Relaxed structures: Ba2BiNbO6

One point defect at a time was put into Ba2BiNbO6: O vacancy; Ba vacancy. The perfect cell has 30 atoms. Its lattice was held, and the atoms relaxed.

A neutral Ba vacancy in Ba2BiNbO6 (R-3), 30-atom cell, relaxed in HSE06 (VASP) (doubtful: the result may have an error that comes from the set-up or the analysis):
29
Lattice="-6.0725 0 0 -3.0363 -5.259 0 0 0 14.6789" pbc="T T T"
Bi 0 0 0.285
O -2.796 -3.279 1.305
O -4.478 -1.198 1.305
O -1.834 -0.782 1.305
Ba -6.073 -3.506 1.408
Nb -3.036 -1.753 2.551
O -4.46 -2.692 3.635
O -1.511 -2.517 3.635
O -3.138 -0.05 3.635
Bi -6.073 -3.506 4.851
Ba -3.036 -1.753 6.044
O -4.688 -4.505 6.108
O -7.63 -4.205 6.108
O -5.899 -1.808 6.108
Nb 0 0 7.266
O -3.239 -3.679 8.291
O -1.267 -0.966 8.291
O -4.603 -0.614 8.291
Ba -6.073 -3.506 8.468
Bi -3.036 -1.753 9.874
O -5.82 -5.14 11.067
O -7.614 -2.907 11.067
O -4.783 -2.47 11.067
Ba 0 0 11.182
Nb -6.073 -3.506 12.32
O -7.347 -4.523 13.358
O -4.555 -4.101 13.358
O -6.316 -1.894 13.358
Ba -3.036 -1.753 13.606

A neutral Ba vacancy in Ba2BiNbO6 (R-3), 30-atom cell, relaxed in PBEsol (VASP) (doubtful: the result may have an error that comes from the set-up or the analysis):
29
Lattice="-6.0697 0 0 -3.0349 -5.2565 0 0 0 14.5686" pbc="T T T"
Bi 0 0 0.202
Ba -6.07 -3.504 1.341
O -2.714 -3.264 1.255
O -4.505 -1.274 1.255
O -1.886 -0.718 1.255
Nb -3.035 -1.752 2.485
O -4.418 -2.714 3.617
O -1.511 -2.469 3.617
O -3.176 -0.074 3.617
Bi -6.07 -3.504 4.804
Ba -3.035 -1.752 5.967
O -4.674 -4.553 6.125
O -7.676 -4.189 6.125
O -5.859 -1.771 6.125
Nb 0 0 7.212
O -3.278 -3.675 8.31
O -1.248 -1.001 8.31
O -4.579 -0.58 8.31
Ba -6.07 -3.504 8.449
Bi -3.035 -1.752 9.743
O -5.77 -5.114 10.981
O -7.614 -2.959 10.981
O -4.825 -2.439 10.981
Ba 0 0 11.016
Nb -6.07 -3.504 12.199
O -7.333 -4.558 13.276
O -4.525 -4.072 13.276
O -6.351 -1.883 13.276
Ba -3.035 -1.752 13.469

A neutral Ba vacancy in Ba2BiNbO6 (R-3), 30-atom cell, relaxed in r2SCAN (VASP) (doubtful: the result may have an error that comes from the set-up or the analysis):
29
Lattice="-6.0971 0 0 -3.0485 -5.2802 0 0 0 14.7084" pbc="T T T"
Bi 0 0 0.244
O -2.789 -3.289 1.289
O -4.502 -1.22 1.289
O -1.854 -0.771 1.289
Ba -6.097 -3.52 1.382
Nb -3.049 -1.76 2.531
O -4.464 -2.709 3.647
O -1.519 -2.512 3.647
O -3.162 -0.06 3.647
Bi -6.097 -3.52 4.855
Ba -3.049 -1.76 6.04
O -4.69 -4.526 6.155
O -7.672 -4.236 6.155
O -5.93 -1.798 6.155
Nb 0 0 7.28
O -3.243 -3.692 8.351
O -1.278 -0.962 8.351
O -4.624 -0.626 8.351
Ba -6.097 -3.52 8.513
Bi -3.049 -1.76 9.862
O -5.849 -5.154 11.09
O -7.636 -2.919 11.09
O -4.807 -2.488 11.09
Ba 0 0 11.148
Nb -6.097 -3.52 12.333
O -7.386 -4.539 13.394
O -4.57 -4.127 13.394
O -6.335 -1.894 13.394
Ba -3.049 -1.76 13.602
